Computed properties of Li8SeS3O16 (P1)

Li8SeS3O16 was built from Li2SO4 (P21/c) by replacing 25% of the S by Se in an ordered pattern.

How was it computed?
We optimised the atoms and lattice with plane-wave r2SCAN in our DFT code. For comparison we relaxed it with PBEsol (our DFT code).

Computing times, on virtual CPUs of a shared Intel Xeon (Granite Rapids) server
Method | k-points | One run
r2SCAN (our DFT code) | 3×5×3 | 4.4 min on 2 CPUs
r2SCAN (VASP) | 3×5×3 | not given
PBEsol (our DFT code) | 3×5×3 | 5.8 min on 1 CPU
r2SCAN+rVV10 (VASP) | 3×5×3 | not given
One run is the wall time to compute the 28-atom cell from scratch, at fixed geometry with those k-points, plus any analysis of its bands, orbitals and charges, which differs between methods.

The formation energy's elemental references include the S8 molecule.

Where are the atoms?
The crystal is triclinic (P1). Its primitive cell in POSCAR format:
Li8SeS3O16
1.0
-0.024 -2.5939 8.099
4.9915 -0.0092 -0.0178
-0.0155 8.2735 0.0003
Li O Se S
8 16 1 3
Direct
0.8751 0.0862 0.0555
0.1358 0.5718 0.4451
0.129 0.9205 0.9376
0.8757 0.4182 0.568
0.6139 0.0785 0.3043
0.3714 0.5715 0.2002
0.3806 0.9277 0.7017
0.6169 0.4256 0.7902
0.5851 0.4427 0.2214
0.4006 0.5506 0.7797
0.3967 0.945 0.2792
0.2734 0.3533 0.3428
0.7244 0.6403 0.6535
0.2767 0.1419 0.8443
0.7699 0.0648 0.5342
0.724 0.8992 0.1569
0.2291 0.5641 0.9664
0.227 0.9339 0.4667
0.8953 0.9861 0.8328
0.7778 0.439 0.0152
0.9061 0.5037 0.3492
0.1049 0.0035 0.1651
0.1085 0.4864 0.6671
0.6019 0.0447 0.7233
0.7481 0.5747 0.1844
0.2538 0.4333 0.8155
0.7481 0.9317 0.6853
0.2501 0.061 0.3142

What is known of its stability?
At 0 K, the machine-learned potential SevenNet-0 finds no imaginary vibration in a supercell of 56 atoms.

What does the calculation predict?
Property | r2SCAN | PBEsol
Band gap (eV) | 5.58 | 4.69
Formation energy (eV/atom) | −1.926 | −1.864
Volume per atom (Å³) | 11.95 | 12.13

In r2SCAN the gap is nearly direct; the valence edge is mainly O p.